NaCoCrF6 (P42nm)

The starting structure is that of LiCoNiF6 (P42nm), with Ni replaced by Cr, and Li replaced by Na.

Method
VASP relaxed the atoms and the lattice in PBE+U, with PBE PAW potentials (F, Na_pv, Cr_pv, Co), a 520 eV cutoff, Gaussian smearing of 0.05 eV, U = 3.7 eV on Cr d, U = 3.32 eV on Co d and 5×5×3 k-points along the computed cell's own vectors. r2SCAN was run once at that geometry, with no U, from the same starting spins. Its potential for Cr has the 3p shell in the core. The spins are collinear and spin–orbit coupling is left out, so no moment has an orbital part. An atom's moment is the part within a sphere round it, so the atoms' moments needn't add up to the cell's. In a test, such moments on V to Ni lay typically 0.2 to 0.4 μB from measured ordered moments. In a test, a search of spin orders like the one below ended with antiparallel spins for three in four known antiferromagnets, and with parallel ones for seven in eight ferromagnets.

Computing times, on virtual CPUs of a shared Intel Xeon server
Method | k-points | Work | Runs | Total CPU time
PBE+U (VASP) | 5×5×3 | 1 cell of 18 atoms, relaxed | 4 | 3.2 h
r2SCAN (VASP) | 5×5×3 | 1 cell of 18 atoms, fixed geometry | 1 | 3.8 h
A total includes any relaxation, mostly from another method's geometry, and further runs for band edges, spin states, other properties or references, whose cells and meshes can differ.

The PBE+U formation energy is against the pure elements, each relaxed by the same method but with no U on Cr or Co. It includes the fitted corrections of Wang et al. (2021) that the Materials Project uses: −0.462 eV for each F, −1.999 eV for each Cr and −1.638 eV for each Co. In a test on known compounds, such values lay typically 0.05 eV per atom from measured enthalpies, and over 0.18 in one case of ten. It doesn't show whether the crystal is stable against other compounds.

Results
Net spin moment of the 18-atom cell: PBE+U gives 12.00 μB, r2SCAN gives 12.00 μB
Formation energy: PBE+U gives −2.833 eV/atom
Volume: PBE+U gives 12.63 Å³ per atom

In PBE+U the state given has parallel spins, and a gap at the computed k-points. Its spins started with sizes of 4 μB on Cr and 4 μB on Co. The crystal was first relaxed from a start with parallel spins, and two other patterns of signs were then tried at that geometry. The first state is the one given. The nearest other had antiparallel spins that cancel, and lay 7 meV per atom of Co or Cr above it. So small a difference leaves the true order open. The relaxation kept the symmetry of the atoms and their starting spins. Any distortions of under 0.02 Å were then averaged out.

Structure
The crystal is tetragonal, P42nm (No. 102), with a = 4.869 Å, c = 9.594 Å. These and the sites are of the conventional cell, and the computed one has 18 atoms.

Element | Site | Position | Spin moment in PBE+U (μB) | Spin moment in r2SCAN (μB)
F | 4c | 0.1781, 0.8219, 0.1747 | 0.02 | 0.04
F | 4c | 0.2847, 0.2847, 0.3450 | 0.02 | 0.03
F | 4c | 0.2011, 0.7989, 0.4803 | 0.02 | 0.04
Na | 2a | 0, 0, 0.6680 | 0.00 | 0.00
Cr | 2a | 0, 0, 0.3341 | 2.94 | 2.91
Co | 2a | 0, 0, 0.9980 | 2.80 | 2.78